Relaxed structures from a DFT study of Sb on Si's site in Si3N4 (P31c)

They can include metastable forms and reference structures, such as a clean host or a free molecule. Learned potentials proposed many of the starting structures, and made any amorphous part.

A periodic cell (N96SbSi71, charge -3), relaxed in r2SCAN:
168
Lattice="0 13.4278 0 11.6288 6.7139 0 -3.8763 6.7139 -11.2395" pbc="T T T"
Si -2.227 10.477 -11.223
Si 3.671 12.899 -11.226
Si 1.618 17.242 -11.236
Si 7.518 19.549 -11.224
Si 2.537 23.605 -11.234
Si 5.478 24.019 -11.203
N -2.568 17.952 -11.066
N 5.099 18.252 -11.077
N -2.357 8.781 -10.996
N 1.235 11.307 -11.025
N -2.462 13.433 -11.011
N 5.305 13.423 -11.024
N 1.23 15.556 -11.013
N 1.45 20.104 -11.045
N 5.092 22.31 -11.023
Sb 6.423 16.566 -10.8
N 2.727 9.368 -9.7
N -1.628 11.119 -9.702
N 2.794 13.13 -9.735
N 7.89 13.258 -9.731
N -1.148 16.025 -9.721
N 2.2 17.821 -9.694
N -0.947 19.751 -9.716
N 6.723 19.833 -9.681
N 6.097 24.59 -9.706
Si 1.296 12.299 -9.608
Si -1.637 12.847 -9.602
N -0.009 13.429 -9.59
Si 8.025 14.986 -9.615
Si 0.326 15.123 -9.589
Si -2.477 18.918 -9.63
Si 5.157 19.043 -9.587
Si 2.259 19.564 -9.599
N 3.859 20.197 -9.57
Si 4.198 21.877 -9.595
Si 6.149 13.065 -9.494
N 0.023 8.935 -8.746
N 6.462 14.81 -8.741
N 3.816 15.587 -8.695
N 7.754 22.379 -8.747
Si 6.406 23.456 -8.457
Si -0.213 7.245 -8.444
Si 1.576 9.609 -8.431
Si -1.341 9.961 -8.449
Si 3.606 13.882 -8.391
Si 5.428 16.228 -8.421
Si -2.297 16.29 -8.435
Si 2.533 16.677 -8.406
Si 7.523 20.7 -8.428
N -2.604 8.818 -8.246
N 1.197 11.291 -8.214
N -2.463 13.445 -8.212
N 1.201 15.56 -8.184
N -2.611 17.967 -8.204
N 4.998 18.017 -8.211
N 1.432 20.159 -8.209
N 5.132 22.276 -8.21
N 5.061 13.066 -8.072
Si 6.112 14.1 -7.02
N -1.024 7.017 -6.909
N 2.185 9.037 -6.897
N -1.169 10.796 -6.908
N 6.627 10.781 -6.893
N 2.764 13.698 -6.874
N -1.688 15.724 -6.894
N 2.701 17.523 -6.876
N 6.723 20.462 -6.888
Si 2.247 7.303 -6.789
Si 0.301 11.719 -6.79
Si 8.074 11.736 -6.814
N -0.027 13.417 -6.781
N 7.755 13.417 -6.81
Si -1.647 13.994 -6.786
Si 1.282 14.55 -6.773
Si 9.054 14.546 -6.824
Si 4.176 18.451 -6.78
N 3.87 20.167 -6.759
Si 5.192 21.283 -6.787
N 5.818 15.82 -6.711
N 3.877 11.185 -5.921
N -0.003 17.906 -5.93
N 7.726 17.901 -5.906
Si 3.701 12.892 -5.658
Si -0.226 6.169 -5.627
Si 2.529 10.167 -5.625
Si 5.462 10.56 -5.633
Si -1.354 16.868 -5.628
Si 6.336 16.894 -5.558
Si 1.563 17.248 -5.612
Si 9.306 17.24 -5.636
Si 7.512 19.588 -5.614
N 5.328 13.426 -5.459
N 1.418 6.699 -5.403
N 5.088 8.865 -5.398
N 1.234 11.304 -5.405
N 9.008 11.321 -5.421
N 1.187 15.567 -5.389
N 8.956 15.558 -5.42
N 5.103 18.102 -5.369
N 9.161 20.109 -5.403
N -1.167 2.624 -4.094
N -1.025 6.417 -4.092
N 2.713 9.337 -4.097
N 6.07 11.136 -4.097
N 2.863 13.123 -4.114
N 2.18 17.833 -4.084
N 9.954 17.812 -4.109
N 6.716 19.862 -4.081
Si 2.239 6.141 -3.977
Si 4.191 8.437 -3.977
Si 1.331 12.311 -3.991
Si 9.064 12.319 -4.004
Si 6.125 12.888 -4.048
N -0.002 13.424 -3.986
N 7.763 13.448 -4.003
Si 0.303 15.13 -3.959
Si 8.07 15.144 -3.986
N 6.619 16.096 -4.027
Si 5.185 19.061 -3.957
Si 9.999 19.543 -3.991
N 3.861 6.742 -3.949
N 7.737 8.955 -3.174
N 0.009 8.95 -3.117
N 3.883 15.674 -3.115
Si -0.226 7.263 -2.8
Si 7.545 7.273 -2.813
Si 1.579 9.603 -2.819
Si 9.301 9.619 -2.825
Si 6.407 10.005 -2.826
Si 3.675 13.967 -2.841
Si 5.451 16.338 -2.788
Si 2.528 16.705 -2.806
Si 10.291 16.711 -2.81
N 1.415 6.726 -2.591
N 5.12 8.847 -2.589
N 1.217 11.287 -2.609
N 8.942 11.307 -2.629
N 5.321 13.47 -2.626
N 1.263 15.532 -2.59
N 9.022 15.55 -2.603
N 5.095 18.03 -2.586
N 9.162 20.104 -2.609
N 9.862 8.947 -1.364
N 2.735 4.124 -1.3
N 6.734 7.034 -1.282
N 2.222 9.004 -1.31
N 6.618 10.811 -1.289
N 2.88 13.655 -1.326
N 10.608 13.738 -1.268
N 6.044 15.763 -1.255
N 10.483 17.54 -1.283
Si 4.197 5.022 -1.17
N 3.884 6.721 -1.156
Si 2.243 7.276 -1.164
Si 10.011 7.251 -1.194
Si 5.203 7.844 -1.169
Si 0.343 11.727 -1.163
Si 8.075 11.785 -1.199
N 0.035 13.428 -1.197
N 7.742 13.49 -1.228
Si 6.124 14.028 -1.193
Si 9.079 14.573 -1.165
Si 1.385 14.539 -1.149
N 0.097 4.465 -0.268
N 3.924 11.154 -0.339
N 7.761 17.923 -0.311
Si 2.579 10.111 -0.031
Si 3.693 12.841 -0.03

A periodic cell (N96SbSi71, charge -2, atomic moments summing to 0.5 μB), relaxed in r2SCAN:
168
Lattice="0 13.4278 0 11.6288 6.7139 0 -3.8763 6.7139 -11.2395" pbc="T T T"
Sb 4.844 16.095 -11.178
Si -1.344 16.857 -11.236
Si 2.517 23.579 -11.233
N 5.339 13.328 -11.08
N -2.676 8.838 -11.016
N 1.256 11.327 -11.016
N -2.459 13.509 -10.982
N 1.208 15.572 -11.032
N -2.63 17.991 -11.01
N 4.985 18.158 -10.977
N 1.427 20.111 -11.017
N 5.072 22.278 -11.018
N 2.713 9.343 -9.7
N -1.7 11.12 -9.736
N 2.865 13.143 -9.71
N -1.147 16.052 -9.699
N 2.176 17.814 -9.694
N -1.027 19.831 -9.707
N 6.733 19.84 -9.709
N 6.066 24.532 -9.708
Si 1.324 12.317 -9.596
Si -1.641 12.849 -9.62
Si 6.136 12.844 -9.605
N 0.006 13.431 -9.59
N 7.757 13.421 -9.612
Si 0.32 15.13 -9.598
Si 7.989 15.165 -9.629
N 6.499 15.937 -9.571
Si -2.564 19.022 -9.609
Si 5.211 19.032 -9.568
Si 2.259 19.56 -9.592
Si 4.185 21.85 -9.588
N 3.872 20.167 -9.54
N -0.008 8.955 -8.755
N 7.758 22.38 -8.739
Si -1.378 9.989 -8.476
N 3.865 15.681 -8.55
Si 7.539 20.685 -8.452
Si -0.229 7.27 -8.434
Si 1.559 9.606 -8.435
Si 3.656 13.973 -8.394
Si -2.302 16.319 -8.432
Si 2.503 16.716 -8.379
Si 6.407 23.411 -8.432
Si 5.48 16.325 -8.311
N -2.645 8.827 -8.235
N 1.214 11.296 -8.214
N -2.449 13.448 -8.215
N 5.291 13.424 -8.206
N 1.234 15.54 -8.2
N -2.666 18.007 -8.221
N 5.091 18.02 -8.161
N 1.414 20.162 -8.213
N 5.121 22.268 -8.205
N -1.037 7.027 -6.902
N 2.174 9.025 -6.903
N -1.167 10.798 -6.923
N 6.593 10.808 -6.902
N 2.822 13.696 -6.885
N -1.69 15.741 -6.9
N 2.686 17.566 -6.868
N 6.728 20.448 -6.907
Si 2.238 7.29 -6.788
Si 0.303 11.718 -6.796
Si 8.068 11.726 -6.8
N -0.007 13.421 -6.782
N 7.746 13.422 -6.798
Si -1.635 14.005 -6.799
Si 6.118 13.995 -6.779
Si 1.307 14.544 -6.778
Si 9.054 14.557 -6.816
N 6.055 15.726 -6.791
Si 4.18 18.453 -6.762
N 3.872 20.154 -6.76
Si 5.198 21.264 -6.791
N 3.871 11.177 -5.934
N -0.01 17.91 -5.933
N 7.745 17.897 -5.919
Si -0.227 6.171 -5.624
Si 2.519 10.147 -5.628
Si 5.449 10.534 -5.626
Si 3.646 12.86 -5.612
Si -1.357 16.869 -5.621
Si 6.397 16.87 -5.564
Si 9.323 17.232 -5.645
Si 1.553 17.257 -5.598
Si 7.519 19.588 -5.629
N 1.418 6.693 -5.399
N 5.092 8.846 -5.404
N 1.241 11.308 -5.407
N 8.999 11.322 -5.42
N 5.289 13.384 -5.401
N 1.201 15.562 -5.399
N 8.946 15.553 -5.415
N 5.107 18.023 -5.377
N 9.166 20.109 -5.422
N -1.17 2.623 -4.102
N -1.028 6.419 -4.096
N 2.721 9.32 -4.103
N 6.063 11.109 -4.1
N 2.841 13.111 -4.083
N 2.17 17.828 -4.07
N 9.973 17.791 -4.128
N 6.706 19.843 -4.103
Si 2.236 6.135 -3.965
N 3.869 6.71 -3.968
Si 4.195 8.407 -3.983
Si 1.307 12.297 -3.976
Si 9.07 12.311 -3.994
Si 6.116 12.844 -3.973
N -0.015 13.417 -3.982
N 7.744 13.428 -3.994
Si 0.294 15.129 -3.97
Si 8.066 15.126 -3.977
N 6.603 16.059 -4.042
Si 5.185 19.02 -3.964
Si 9.992 19.52 -4.02
N 0.01 8.937 -3.138
N 7.755 8.938 -3.119
N 3.875 15.668 -3.141
Si 7.537 7.243 -2.824
Si -0.227 7.253 -2.794
Si 1.583 9.577 -2.821
Si 9.346 9.605 -2.766
Si 6.404 9.989 -2.815
Si 3.642 13.986 -2.809
Si 5.437 16.323 -2.791
Si 2.518 16.695 -2.792
Si 10.289 16.682 -2.829
N 1.429 6.754 -2.587
N 5.123 8.819 -2.599
N 1.222 11.261 -2.607
N 8.95 11.304 -2.627
N 5.289 13.462 -2.599
N 1.264 15.507 -2.608
N 9.001 15.546 -2.601
N 5.087 18.012 -2.579
N 9.129 20.004 -2.632
N 10.088 8.826 -1.432
N 2.741 4.049 -1.264
N 6.721 6.998 -1.288
Si 10.056 7.149 -1.281
N 2.207 9.031 -1.287
N 6.496 10.91 -1.336
N 2.853 13.745 -1.272
N 10.6 13.773 -1.271
N 6.032 15.742 -1.26
N 10.48 17.49 -1.287
Si 4.171 4.997 -1.155
N 3.875 6.707 -1.159
Si 5.19 7.829 -1.174
Si 0.344 11.665 -1.171
Si 8.067 11.735 -1.19
N 0.051 13.342 -1.191
N 7.742 13.457 -1.202
Si 6.12 14.005 -1.17
Si 1.296 14.552 -1.152
Si 9.07 14.552 -1.169
Si 2.24 7.294 -1.144
N 0.056 4.56 -0.491
N 3.86 11.198 -0.302
N 7.75 17.886 -0.314
Si 1.452 3.843 -0.045
Si 7.539 6.144 -0.012
Si 5.433 10.559 -0.014
Si 11.417 12.812 -0.032
Si 3.654 12.887 0
Si 9.329 17.244 -0.002

A periodic cell (N96SbSi71, atomic moments summing to 0.7 μB), relaxed in r2SCAN:
168
Lattice="0 13.4278 0 11.6288 6.7139 0 -3.8763 6.7139 -11.2395" pbc="T T T"
Si 7.507 19.604 -11.23
N 5.318 13.426 -11.059
N -2.738 8.842 -11.03
N 1.246 11.33 -11.022
N -2.466 13.406 -11.016
N 1.214 15.564 -11.027
N -2.614 17.992 -11.019
N 5.001 18.299 -11.018
N 1.416 20.128 -11.022
N 5.072 22.286 -11.02
N 2.719 9.376 -9.704
N -1.686 11.1 -9.712
N 2.859 13.139 -9.713
N -1.151 16.041 -9.719
N 2.186 17.837 -9.709
N -1.024 19.835 -9.709
N 6.72 19.861 -9.689
N 6.065 24.551 -9.72
Si 1.324 12.317 -9.598
Si -1.63 12.84 -9.602
Si 6.131 12.859 -9.614
N 0.001 13.429 -9.594
N 7.77 13.403 -9.601
Si 0.321 15.128 -9.6
Si -2.546 19 -9.609
Si 2.234 19.576 -9.591
Si 4.178 21.885 -9.584
Si 8.116 15.089 -9.538
Si 5.165 19.109 -9.544
N 3.839 20.206 -9.541
N 6.698 16.025 -9.412
N 0.021 8.95 -8.751
N 7.749 22.387 -8.753
N 3.896 15.684 -8.727
Si -2.306 16.316 -8.457
Si -0.225 7.266 -8.424
Si 1.578 9.617 -8.429
Si -1.324 9.984 -8.432
Si 3.666 13.988 -8.43
Si 2.53 16.712 -8.431
Si 7.539 20.703 -8.426
Si 6.404 23.428 -8.435
Si 5.446 16.335 -8.307
N -2.555 8.788 -8.194
N 1.209 11.302 -8.213
N -2.453 13.447 -8.221
N 5.308 13.455 -8.219
N 1.258 15.541 -8.219
N -2.661 18.002 -8.219
N 5.078 18.034 -8.191
N 1.411 20.158 -8.201
N 5.122 22.279 -8.204
N -1.018 7.011 -6.885
N 2.188 9.032 -6.901
N -1.158 10.807 -6.905
N 6.591 10.817 -6.902
N 2.855 13.732 -6.902
N -1.682 15.738 -6.941
N 2.717 17.526 -6.894
N 6.723 20.455 -6.902
Si 2.242 7.299 -6.786
Si 0.313 11.728 -6.788
Si 8.064 11.732 -6.803
N 0.003 13.429 -6.785
N 7.752 13.433 -6.796
Si -1.628 14.006 -6.803
Si 6.118 13.999 -6.775
Si 9.086 14.534 -6.768
Si 1.323 14.55 -6.791
N 6.007 15.731 -6.792
Si 4.179 18.453 -6.768
N 3.874 20.152 -6.765
Si 5.192 21.274 -6.787
N 0.016 17.912 -5.971
N 3.873 11.188 -5.933
N 7.744 17.892 -5.925
Si -1.339 16.886 -5.698
Si -0.208 6.159 -5.619
Si 2.524 10.154 -5.623
Si 5.447 10.541 -5.622
Si 3.648 12.872 -5.618
Si 6.39 16.871 -5.567
Si 1.574 17.244 -5.622
Si 9.321 17.231 -5.636
Si 7.52 19.584 -5.632
N 1.425 6.699 -5.396
N 5.088 8.853 -5.401
N 1.245 11.314 -5.406
N 9.005 11.317 -5.428
N 5.295 13.383 -5.401
N 1.22 15.557 -5.406
N 8.952 15.551 -5.397
N 5.104 18.024 -5.385
N 9.169 20.107 -5.427
N -1.164 16.047 -4.207
N -1.023 6.388 -4.085
N 2.716 9.323 -4.1
N 6.065 11.107 -4.088
N 2.835 13.122 -4.089
N 2.175 17.824 -4.086
N 9.971 17.791 -4.124
N 6.696 19.827 -4.11
Si 2.238 6.13 -3.973
N 3.864 6.714 -3.968
Si 4.188 8.412 -3.984
Si 1.306 12.299 -3.977
Si 9.074 12.289 -3.988
Si 6.117 12.842 -3.973
N -0.02 13.419 -3.975
N 7.753 13.413 -3.98
Si 0.294 15.126 -3.992
Si 8.063 15.119 -3.969
N 6.598 16.052 -4.048
Si 5.173 19.019 -3.972
Si 9.989 19.516 -4.021
N 7.731 8.908 -3.173
N 0.004 8.931 -3.131
N 3.872 15.668 -3.128
Si 9.306 9.557 -2.958
Si -0.224 7.25 -2.804
Si 7.516 7.217 -2.83
Si 1.577 9.579 -2.823
Si 6.399 9.964 -2.827
Si 3.641 13.983 -2.814
Si 5.436 16.328 -2.797
Si 2.515 16.692 -2.812
Si 10.286 16.684 -2.829
N 1.417 6.72 -2.584
N 5.112 8.822 -2.595
N 1.219 11.263 -2.604
N 8.954 11.251 -2.605
N 5.285 13.456 -2.595
N 1.248 15.521 -2.61
N 9.002 15.542 -2.597
N 5.069 18.012 -2.584
N 9.103 19.979 -2.633
N 10.129 8.781 -1.678
N 2.708 4.076 -1.272
N 6.718 7.02 -1.287
Si 10.015 7.131 -1.292
N 2.195 9.017 -1.287
N 6.59 10.798 -1.298
N 2.842 13.74 -1.275
N 10.586 13.743 -1.276
N 6.034 15.764 -1.261
N 10.478 17.495 -1.288
Si 4.174 5.01 -1.161
N 3.866 6.711 -1.159
Si 2.236 7.284 -1.163
Si 5.185 7.832 -1.172
Si 0.34 11.668 -1.168
Si 8.013 11.785 -1.217
N 0.025 13.347 -1.176
N 7.715 13.48 -1.217
Si 6.093 14.036 -1.171
Si 1.291 14.53 -1.179
Si 9.057 14.563 -1.168
N 0.006 4.506 -0.327
N 3.885 11.191 -0.321
N 7.758 17.917 -0.32
Si 1.552 3.818 0.001
Si 7.538 6.178 -0.01
Sb 10.065 9.967 -0.022
Si 2.549 10.139 -0.012
Si 5.456 10.538 -0.005
Si 3.653 12.878 -0.005
Si 6.4 16.892 0
Si 9.326 17.252 -0.01

A periodic cell (N96SbSi71, charge -5), relaxed in r2SCAN:
168
Lattice="0 13.4278 0 11.6288 6.7139 0 -3.8763 6.7139 -11.2395" pbc="T T T"
Si 3.683 12.911 -11.237
Si 1.63 17.243 -11.233
Si 7.455 19.494 -11.236
Si 2.525 23.612 -11.236
Si 5.471 24.027 -11.212
N 5.323 13.406 -11.08
N -2.561 17.945 -11.066
N 5.161 18.402 -11.08
N -2.401 8.783 -11.021
N 1.221 11.311 -11.026
N -2.498 13.429 -11.018
N 1.224 15.558 -11.015
N 1.453 20.106 -11.046
N 5.069 22.316 -11.029
Sb 6.254 16.483 -10.726
N 7.89 13.313 -9.756
N 2.712 9.382 -9.7
N -1.665 11.118 -9.726
N 2.787 13.152 -9.747
N -1.15 16.028 -9.739
N 2.199 17.825 -9.687
Si -2.498 18.961 -9.654
N -0.943 19.755 -9.724
N 6.726 19.865 -9.666
N 6.097 24.596 -9.719
Si 1.291 12.316 -9.618
Si -1.664 12.842 -9.621
N -0.027 13.432 -9.596
Si 0.321 15.124 -9.588
Si 7.959 15.093 -9.604
Si 5.173 19.07 -9.557
Si 2.26 19.572 -9.594
Si 4.183 21.889 -9.595
Si 6.14 13.105 -9.509
N 3.846 20.222 -9.543
N 0.006 8.949 -8.755
N 7.739 22.394 -8.76
N 6.407 14.741 -8.742
N 3.818 15.599 -8.611
Si -0.228 7.259 -8.452
Si -1.374 9.969 -8.472
Si -2.315 16.31 -8.477
Si 6.392 23.47 -8.467
Si 1.556 9.625 -8.438
Si 3.6 13.892 -8.381
Si 5.468 16.282 -8.419
Si 2.542 16.687 -8.386
Si 7.526 20.714 -8.433
N -2.61 8.815 -8.234
N 1.189 11.307 -8.222
N -2.468 13.453 -8.219
N 1.195 15.567 -8.185
N -2.628 17.986 -8.233
N 4.931 18.068 -8.182
N 1.42 20.175 -8.21
N 5.115 22.296 -8.207
N 5.018 13.018 -8.064
Si 6.09 14.097 -7.051
N -1.696 15.74 -6.953
N -1.032 7.029 -6.913
N 2.165 9.054 -6.902
N -1.181 10.807 -6.926
N 6.617 10.786 -6.899
N 2.737 13.685 -6.87
N 2.674 17.545 -6.859
N 6.717 20.483 -6.891
Si 2.231 7.322 -6.788
Si 0.288 11.731 -6.799
Si 8.058 11.753 -6.84
N -0.04 13.429 -6.785
N 7.737 13.423 -6.816
Si -1.657 14.012 -6.799
Si 9.038 14.546 -6.834
Si 1.271 14.561 -6.764
Si 4.14 18.474 -6.76
Si 5.183 21.298 -6.788
N 5.861 15.826 -6.716
N 3.851 20.196 -6.728
N 0.004 17.939 -5.993
N 3.872 11.184 -5.907
N 7.721 17.914 -5.898
Si 3.688 12.893 -5.661
Si -1.353 16.911 -5.723
Si 9.299 17.236 -5.654
Si -0.231 6.183 -5.638
Si 2.517 10.176 -5.625
Si 5.461 10.567 -5.628
Si 6.333 16.904 -5.557
Si 1.541 17.245 -5.609
Si 7.5 19.603 -5.618
N 9.005 11.347 -5.463
N 5.315 13.428 -5.459
N 1.407 6.722 -5.398
N 5.091 8.873 -5.395
N 1.222 11.313 -5.412
N 1.172 15.57 -5.385
N 8.946 15.557 -5.427
N 5.085 18.101 -5.361
N 9.15 20.123 -5.414
N -1.175 16.101 -4.242
N -1.03 6.408 -4.099
N 2.71 9.331 -4.108
N 6.081 11.132 -4.092
Si 6.119 12.889 -4.05
N 2.849 13.123 -4.115
N 2.158 17.839 -4.085
N 9.972 17.791 -4.141
N 6.691 19.872 -4.094
Si 2.227 6.146 -3.977
Si 4.194 8.44 -3.976
Si 1.31 12.322 -3.991
Si 9.058 12.303 -4.014
N -0.033 13.425 -3.993
N 7.758 13.444 -4.014
Si 8.063 15.142 -3.993
N 6.618 16.106 -4.024
Si 5.173 19.063 -3.954
Si 9.974 19.522 -4.001
N 3.852 6.746 -3.94
Si 0.238 15.15 -3.936
N 7.755 8.927 -3.163
N 0.005 8.939 -3.141
N 3.89 15.683 -3.126
Si 9.361 9.576 -2.905
Si 7.547 7.24 -2.81
Si -0.238 7.256 -2.8
Si 1.573 9.588 -2.832
Si 6.441 9.994 -2.819
Si 3.657 13.979 -2.843
Si 5.449 16.345 -2.787
Si 2.52 16.7 -2.81
Si 10.288 16.699 -2.827
N 8.936 11.275 -2.652
N 1.406 6.733 -2.595
N 5.123 8.854 -2.588
N 1.218 11.269 -2.626
N 5.308 13.472 -2.632
N 1.298 15.5 -2.629
N 9.011 15.551 -2.612
N 5.086 18.035 -2.579
N 9.095 19.945 -2.608
N 10.225 8.78 -1.774
N 2.713 4.118 -1.304
N 6.715 7.025 -1.288
Si 10.047 7.222 -1.281
N 2.217 9.004 -1.318
N 6.644 10.803 -1.276
N 7.733 13.488 -1.256
N 2.877 13.663 -1.326
N 10.596 13.757 -1.278
N 6.036 15.763 -1.254
N 10.489 17.504 -1.291
Si 4.167 5.017 -1.167
N 3.867 6.723 -1.155
Si 2.218 7.271 -1.156
Si 5.194 7.842 -1.171
Si 0.351 11.691 -1.169
Si 8.111 11.778 -1.195
N 0.059 13.359 -1.21
Si 6.121 14.024 -1.202
Si 1.348 14.535 -1.158
Si 9.067 14.572 -1.168
N 0.036 4.454 -0.348
N 3.934 11.157 -0.348
N 7.748 17.925 -0.311
Si 1.55 3.765 -0.011
Si 2.588 10.115 -0.043
Si 3.693 12.848 -0.038

A periodic cell (N96SbSi71, charge -4, atomic moments summing to 0.5 μB), relaxed in r2SCAN:
168
Lattice="0 13.4278 0 11.6288 6.7139 0 -3.8763 6.7139 -11.2395" pbc="T T T"
Si -2.274 10.475 -11.236
Si 3.678 12.903 -11.233
Si 1.626 17.238 -11.238
Si 7.501 19.518 -11.235
Si 2.535 23.605 -11.236
Si 5.477 24.021 -11.208
N -2.564 17.949 -11.073
N 5.124 18.284 -11.076
N -2.372 8.777 -11.01
N 1.231 11.305 -11.027
N -2.472 13.431 -11.016
N 5.312 13.414 -11.048
N 1.228 15.553 -11.017
N 1.454 20.101 -11.049
N 5.083 22.311 -11.028
Sb 6.387 16.517 -10.724
N 2.722 9.37 -9.701
N -1.642 11.116 -9.714
N 2.792 13.138 -9.742
N 7.897 13.279 -9.747
N -1.147 16.024 -9.733
N 2.2 17.818 -9.694
N -0.941 19.745 -9.718
N 6.723 19.843 -9.684
N 6.101 24.591 -9.715
Si 1.297 12.304 -9.614
Si -1.647 12.84 -9.613
N -0.014 13.427 -9.595
Si 8.004 15.03 -9.605
Si 0.326 15.121 -9.592
Si -2.484 18.932 -9.643
Si 5.166 19.042 -9.578
Si 2.262 19.563 -9.6
N 3.858 20.201 -9.565
Si 4.193 21.876 -9.6
Si 6.149 13.089 -9.499
N 0.018 8.937 -8.75
N 7.748 22.382 -8.756
N 6.442 14.76 -8.735
N 3.824 15.589 -8.656
Si -1.355 9.959 -8.461
Si -2.303 16.294 -8.457
Si 6.4 23.459 -8.465
Si -0.217 7.247 -8.45
Si 1.568 9.612 -8.435
Si 3.609 13.884 -8.388
Si 5.458 16.249 -8.421
Si 2.544 16.677 -8.4
Si 7.523 20.701 -8.437
N -2.594 8.801 -8.236
N 1.195 11.295 -8.219
N -2.466 13.445 -8.219
N 1.201 15.561 -8.189
N -2.616 17.969 -8.218
N 4.958 18.037 -8.198
N 1.431 20.162 -8.212
N 5.125 22.279 -8.213
N 5.042 13.035 -8.066
Si 6.105 14.095 -7.034
N -1.022 7.013 -6.911
N 2.178 9.042 -6.899
N -1.173 10.797 -6.917
N 6.627 10.776 -6.899
N 2.751 13.687 -6.876
N -1.69 15.727 -6.922
N 2.688 17.533 -6.87
N 6.723 20.466 -6.893
Si 2.241 7.309 -6.79
Si 0.296 11.721 -6.796
Si 8.07 11.737 -6.826
N -0.033 13.419 -6.787
N 7.751 13.412 -6.808
Si -1.652 13.997 -6.797
Si 1.279 14.549 -6.779
Si 9.052 14.536 -6.825
Si 4.16 18.46 -6.772
Si 5.19 21.287 -6.79
N 5.842 15.82 -6.712
N 3.863 20.18 -6.745
N 0.001 17.912 -5.951
N 3.876 11.181 -5.917
N 7.725 17.902 -5.902
Si 3.697 12.89 -5.665
Si -1.351 16.875 -5.664
Si -0.225 6.168 -5.633
Si 2.525 10.17 -5.626
Si 5.463 10.559 -5.636
Si 6.335 16.895 -5.557
Si 1.558 17.246 -5.612
Si 9.305 17.234 -5.644
Si 7.509 19.59 -5.619
N 5.322 13.425 -5.459
N 1.416 6.703 -5.403
N 5.089 8.865 -5.397
N 1.228 11.305 -5.41
N 9.012 11.324 -5.44
N 1.19 15.565 -5.397
N 8.957 15.552 -5.422
N 5.096 18.101 -5.366
N 9.159 20.11 -5.412
N -1.166 16.055 -4.155
N -1.025 6.41 -4.099
N 2.711 9.334 -4.103
N 6.071 11.131 -4.099
Si 6.124 12.885 -4.052
N 2.861 13.12 -4.117
N 2.172 17.833 -4.084
N 9.962 17.801 -4.122
N 6.709 19.861 -4.089
Si 2.237 6.141 -3.978
Si 4.191 8.436 -3.978
Si 1.326 12.314 -3.995
Si 9.061 12.31 -4.013
N -0.012 13.422 -3.996
N 7.762 13.445 -4.009
Si 0.292 15.132 -3.967
Si 8.069 15.142 -3.989
N 6.621 16.099 -4.022
Si 5.183 19.058 -3.956
Si 9.99 19.533 -3.997
N 3.86 6.74 -3.947
N 7.739 8.943 -3.192
N 0.008 8.942 -3.128
N 3.884 15.674 -3.118
Si 9.32 9.603 -2.864
Si -0.231 7.256 -2.802
Si 7.549 7.262 -2.817
Si 1.575 9.597 -2.825
Si 6.421 9.999 -2.829
Si 3.67 13.968 -2.843
Si 5.45 16.337 -2.787
Si 2.522 16.701 -2.806
Si 10.291 16.704 -2.816
N 1.414 6.729 -2.596
N 5.121 8.849 -2.592
N 1.217 11.281 -2.62
N 8.934 11.295 -2.648
N 5.319 13.467 -2.63
N 1.27 15.518 -2.609
N 9.019 15.547 -2.607
N 5.092 18.028 -2.583
N 9.141 20.047 -2.614
N 9.972 8.916 -1.5
N 2.726 4.119 -1.302
N 6.729 7.031 -1.289
N 2.221 9.002 -1.316
N 6.632 10.8 -1.287
N 2.88 13.651 -1.329
N 10.606 13.742 -1.274
N 6.043 15.758 -1.255
N 10.487 17.525 -1.287
Si 4.184 5.016 -1.169
N 3.88 6.719 -1.158
Si 2.235 7.273 -1.164
Si 10.02 7.261 -1.225
Si 5.201 7.841 -1.175
Si 0.344 11.719 -1.169
Si 8.096 11.773 -1.197
N 0.039 13.406 -1.213
N 7.744 13.482 -1.238
Si 6.128 14.021 -1.199
Si 1.372 14.534 -1.155
Si 9.078 14.568 -1.167
N 0.072 4.458 -0.319
N 3.93 11.152 -0.347
N 7.757 17.923 -0.314
Si 2.583 10.112 -0.04
Si 3.695 12.84 -0.033
